Relaxed structures: Cd2Hg3STe4

Films of Cd2Hg3STe4 with (010) faces were cut to different thicknesses. Each has the bulk's composition, and bare surfaces. Indices refer to the conventional cell of the ordered crystal (Cm). The in-plane lattice was held at the bulk's, and all atoms relaxed.

Cd2Hg3STe4 (Cm), relaxed in PBEsol:
{"group": "Cm", "cell": {"a": 23.444, "b": 4.512, "c": 6.344, "beta": 105.66}, "sites": [["Cd", "2a", 0.0014, 0, 0.0135], ["Cd", "2a", 0.3895, 0, 0.4004], ["Hg", "2a", 0.0975, 0.5, 0.6072], ["Hg", "2a", 0.2107, 0, 0.2158], ["Hg", "2a", 0.3006, 0.5, 0.7651], ["S", "2a", 0.3003, 0, 0.5521], ["Te", "2a", 0.1052, 0, 0.3541], ["Te", "2a", 0.2038, 0.5, 0.948], ["Te", "2a", 0.3963, 0.5, 0.1463], ["Te", "2a", 0.4948, 0, 0.7476]]}

The (010) surface of Cd2Hg3STe4 (Cm), 4.5 Å film, relaxed in r2SCAN:
20
Lattice="22.8061 -0.0005 0 -0.0045 6.4023 0 0 0 15.257" pbc="T T F"
Te 18.262 4.545 6
Te 13.655 4.565 6.039
Te 0.128 4.598 6.249
Te 8.965 4.591 6.239
S 4.566 4.536 6.767
Hg 15.967 3.325 7.011
Hg 20.562 3.441 7.177
Cd 11.347 3.474 7.195
Hg 6.743 3.441 7.484
Cd 2.404 3.496 7.469
Hg 18.148 0.239 7.773
Cd 13.809 0.295 7.788
Hg 9.162 0.241 8.08
Cd 22.753 0.273 8.062
Hg 4.566 0.125 8.246
S 15.971 1.334 8.49
Te 11.533 1.397 9.008
Te 20.37 1.389 9.018
Te 2.254 1.364 9.218
Te 6.862 1.344 9.257

The (010) surface of Cd2Hg3STe4 (Cm), 4.5 Å film, relaxed in PBEsol:
20
Lattice="22.5736 0.0003 0 -0.0042 6.3435 0 0 0 15.257" pbc="T T F"
Te 13.512 4.524 6.033
Te 18.079 4.506 6.007
Te 0.137 4.558 6.255
Te 8.874 4.551 6.254
S 4.515 4.501 6.769
Hg 15.801 3.29 7.001
Cd 11.234 3.437 7.195
Hg 20.359 3.411 7.171
Hg 6.665 3.413 7.486
Cd 2.379 3.457 7.48
Hg 17.954 0.241 7.771
Cd 13.668 0.286 7.777
Hg 9.074 0.239 8.086
Cd 22.523 0.266 8.062
Hg 4.516 0.118 8.256
S 15.804 1.329 8.488
Te 11.426 1.387 9.002
Te 20.163 1.379 9.003
Te 2.227 1.352 9.224
Te 6.794 1.334 9.25

The (010) surface of Cd2Hg3STe4 (Cm), 6.8 Å film, relaxed in r2SCAN:
30
Lattice="22.8061 -0.0005 0 -0.0045 6.4023 0 0 0 17.514" pbc="T T F"
Te 9.024 4.835 6.2
Te 0.091 4.876 6.235
Te 18.151 4.729 6.255
Te 13.745 4.78 6.298
S 4.555 4.749 6.515
Cd 11.361 3.51 6.936
Hg 20.585 3.534 6.941
Hg 6.695 3.523 6.97
Cd 2.422 3.552 6.955
Hg 15.925 3.247 7.081
S 15.984 1.337 8.757
Te 2.342 1.422 8.757
Te 6.822 1.379 8.757
Te 11.444 1.397 8.757
Te 20.429 1.398 8.757
Hg 4.573 5.999 8.757
Hg 9.144 6.008 8.757
Hg 18.106 5.995 8.757
Cd 13.867 6.231 8.757
Cd 22.785 6.201 8.757
Hg 15.925 3.247 10.433
Hg 6.695 3.523 10.544
Cd 11.361 3.51 10.578
Hg 20.585 3.534 10.573
Cd 2.422 3.552 10.559
S 4.555 4.749 10.999
Te 13.745 4.78 11.216
Te 18.151 4.729 11.259
Te 9.024 4.835 11.314
Te 0.091 4.876 11.279

The (010) surface of Cd2Hg3STe4 (Cm), 6.8 Å film, relaxed in PBEsol:
30
Lattice="22.5736 0.0003 0 -0.0042 6.3435 0 0 0 17.514" pbc="T T F"
Te 8.929 4.795 6.225
Te 13.606 4.737 6.315
Te 17.965 4.7 6.284
Te 0.093 4.83 6.252
S 4.51 4.706 6.527
Cd 2.399 3.514 6.985
Hg 6.627 3.483 6.994
Cd 11.239 3.484 6.967
Hg 20.371 3.504 6.963
Hg 15.771 3.221 7.105
Te 6.746 1.349 8.757
S 15.817 1.319 8.757
Te 2.314 1.391 8.757
Te 11.34 1.375 8.757
Te 20.232 1.38 8.757
Hg 4.516 5.929 8.757
Hg 9.058 5.985 8.757
Hg 17.914 5.996 8.757
Cd 22.556 6.121 8.757
Cd 13.726 6.151 8.757
Hg 15.771 3.221 10.409
Cd 2.399 3.514 10.529
Hg 6.627 3.483 10.52
Cd 11.239 3.484 10.547
Hg 20.371 3.504 10.551
S 4.51 4.706 10.987
Te 13.606 4.737 11.199
Te 17.965 4.7 11.23
Te 0.093 4.83 11.262
Te 8.929 4.795 11.289

The (010) surface of Cd2Hg3STe4 (Cm), 9.0 Å film, relaxed in r2SCAN:
40
Lattice="22.8061 -0.0005 0 -0.0045 6.4023 0 0 0 19.771" pbc="T T F"
Te 18.161 4.602 6.102
Te 8.988 4.735 6.128
Te 13.747 4.742 6.176
Te 0.108 4.805 6.157
S 4.571 4.602 6.549
Hg 20.598 3.551 7.043
Cd 11.365 3.587 7.056
Hg 15.9 3.306 7.207
Hg 6.757 3.485 7.227
Cd 2.383 3.568 7.175
Hg 18.01 0.092 8.089
Hg 4.649 6.321 8.321
Hg 9.094 6.34 8.399
Cd 22.745 6.285 8.532
Cd 13.923 6.364 8.461
Te 11.477 1.451 8.838
Te 2.324 1.435 8.945
S 15.978 1.433 8.85
Te 20.415 1.454 8.863
Te 6.816 1.464 9.089
Te 18.217 4.665 10.682
Te 13.725 4.636 10.826
S 4.573 4.634 10.921
Te 0.072 4.653 10.933
Te 9.01 4.656 10.908
Cd 11.344 3.084 11.239
Cd 2.522 3.163 11.31
Hg 16.054 3.12 11.45
Hg 20.5 3.138 11.372
Hg 6.604 3.293 11.682
Hg 18.163 0.283 12.544
Hg 4.499 0.105 12.564
Cd 13.788 0.366 12.596
Hg 9.197 0.35 12.728
Cd 22.77 0.386 12.715
S 15.976 1.401 13.222
Te 2.347 1.541 13.595
Te 20.393 1.534 13.643
Te 11.513 1.603 13.614
Te 6.76 1.401 13.669

The (010) surface of Cd2Hg3STe4 (Cm), 9.0 Å film, relaxed in PBEsol:
40
Lattice="22.5736 0.0003 0 -0.0042 6.3435 0 0 0 19.771" pbc="T T F"
Te 17.958 4.626 6.165
Te 8.888 4.717 6.168
Te 13.612 4.706 6.21
Te 0.121 4.761 6.179
S 4.518 4.619 6.605
Hg 20.368 3.552 7.033
Cd 11.24 3.569 7.072
Hg 15.758 3.285 7.234
Cd 2.377 3.527 7.194
Hg 6.657 3.466 7.22
Hg 17.862 0.004 8.316
Hg 4.551 6.162 8.548
Hg 9.052 6.224 8.483
Cd 22.524 6.217 8.541
Cd 13.756 6.306 8.482
Te 11.363 1.459 8.85
Te 20.235 1.463 8.848
S 15.802 1.425 8.872
Te 2.285 1.43 8.969
Te 6.76 1.436 9.049
Te 18.044 4.608 10.722
Te 13.57 4.601 10.802
Te 0.074 4.63 10.921
S 4.513 4.597 10.899
Te 8.946 4.635 10.924
Cd 11.24 3.045 11.23
Hg 15.84 2.991 11.223
Cd 2.471 3.134 11.289
Hg 20.341 3.052 11.288
Hg 6.573 3.175 11.455
Hg 4.474 0.113 12.537
Hg 17.946 0.295 12.551
Cd 13.666 0.355 12.578
Hg 9.083 0.38 12.738
Cd 22.529 0.398 12.699
S 15.807 1.447 13.166
Te 2.327 1.534 13.561
Te 6.673 1.454 13.606
Te 20.177 1.545 13.603
Te 11.41 1.59 13.592
